Relaxed structures: Ba2SrZr2SnO9

Biaxial strain was applied to Ba2SrZr2SnO9 in the (0001) plane. Positive strain is tensile. The atoms and the rest of the lattice relaxed, so that the only stress is the imposed one.

Ba2SrZr2SnO9 (P3m1), -2% biaxial strain in the (0001) plane, relaxed in PBE (VASP):
{"group": "P3m1", "cell": {"a": 5.818, "c": 7.372}, "sites": [["Ba", "1b", "1/3", "2/3", 0.6698], ["Ba", "1c", "2/3", "1/3", 0.3303], ["O", "3d", 0.0019, 0.5009, 0.0005], ["O", "3d", 0.1658, 0.3315, 0.3284], ["O", "3d", 0.3318, 0.1659, 0.6682], ["Sn", "1b", "1/3", "2/3", 0.1662], ["Sr", "1a", 0, 0, 0.0072], ["Zr", "1a", 0, 0, 0.4994], ["Zr", "1c", "2/3", "1/3", 0.8356]]}

Ba2SrZr2SnO9 (P3m1), -1% biaxial strain in the (0001) plane, relaxed in PBE (VASP):
{"group": "P3m1", "cell": {"a": 5.877, "c": 7.315}, "sites": [["Ba", "1b", "1/3", "2/3", 0.6696], ["Ba", "1c", "2/3", "1/3", 0.3307], ["O", "3d", 0.0018, 0.5009, 0.0005], ["O", "3d", 0.1657, 0.3314, 0.3285], ["O", "3d", 0.3316, 0.1658, 0.6685], ["Sn", "1b", "1/3", "2/3", 0.1662], ["Sr", "1a", 0, 0, 0.006], ["Zr", "1a", 0, 0, 0.4994], ["Zr", "1c", "2/3", "1/3", 0.8357]]}

Ba2SrZr2SnO9 (P3m1), +1% biaxial strain in the (0001) plane, relaxed in PBE (VASP):
{"group": "P3m1", "cell": {"a": 5.996, "c": 7.212}, "sites": [["Ba", "1b", "1/3", "2/3", 0.6693], ["Ba", "1c", "2/3", "1/3", 0.3314], ["O", "3d", 0.0015, 0.5007, 0.0003], ["O", "3d", 0.1656, 0.3312, 0.3287], ["O", "3d", 0.3312, 0.1656, 0.669], ["Sn", "1b", "1/3", "2/3", 0.1661], ["Sr", "1a", 0, 0, 0.004], ["Zr", "1a", 0, 0, 0.4994], ["Zr", "1c", "2/3", "1/3", 0.8359]]}

Ba2SrZr2SnO9 (P3m1), +2% biaxial strain in the (0001) plane, relaxed in PBE (VASP):
{"group": "P3m1", "cell": {"a": 6.055, "c": 7.165}, "sites": [["Ba", "1b", "1/3", "2/3", 0.6692], ["Ba", "1c", "2/3", "1/3", 0.3318], ["O", "3d", 0.0013, 0.5006, 0.0002], ["O", "3d", 0.1655, 0.3309, 0.3286], ["O", "3d", 0.3311, 0.1655, 0.6691], ["Sn", "1b", "1/3", "2/3", 0.1661], ["Sr", "1a", 0, 0, 0.0038], ["Zr", "1a", 0, 0, 0.4996], ["Zr", "1c", "2/3", "1/3", 0.836]]}

Ba2SrZr2SnO9 (P3m1), +2% biaxial strain in the (0001) plane, other dimensions held, relaxed in PBE (VASP):
{"group": "P3m1", "cell": {"a": 6.055, "c": 7.262}, "sites": [["Ba", "1b", "1/3", "2/3", 0.6698], ["Ba", "1c", "2/3", "1/3", 0.3315], ["O", "3d", 0.0012, 0.5006, 0.9997], ["O", "3d", 0.1652, 0.3304, 0.3281], ["O", "3d", 0.3318, 0.1659, 0.668], ["Sn", "1b", "1/3", "2/3", 0.1661], ["Sr", "1a", 0, 0, 0.0088], ["Zr", "1a", 0, 0, 0.5008], ["Zr", "1c", "2/3", "1/3", 0.8356]]}
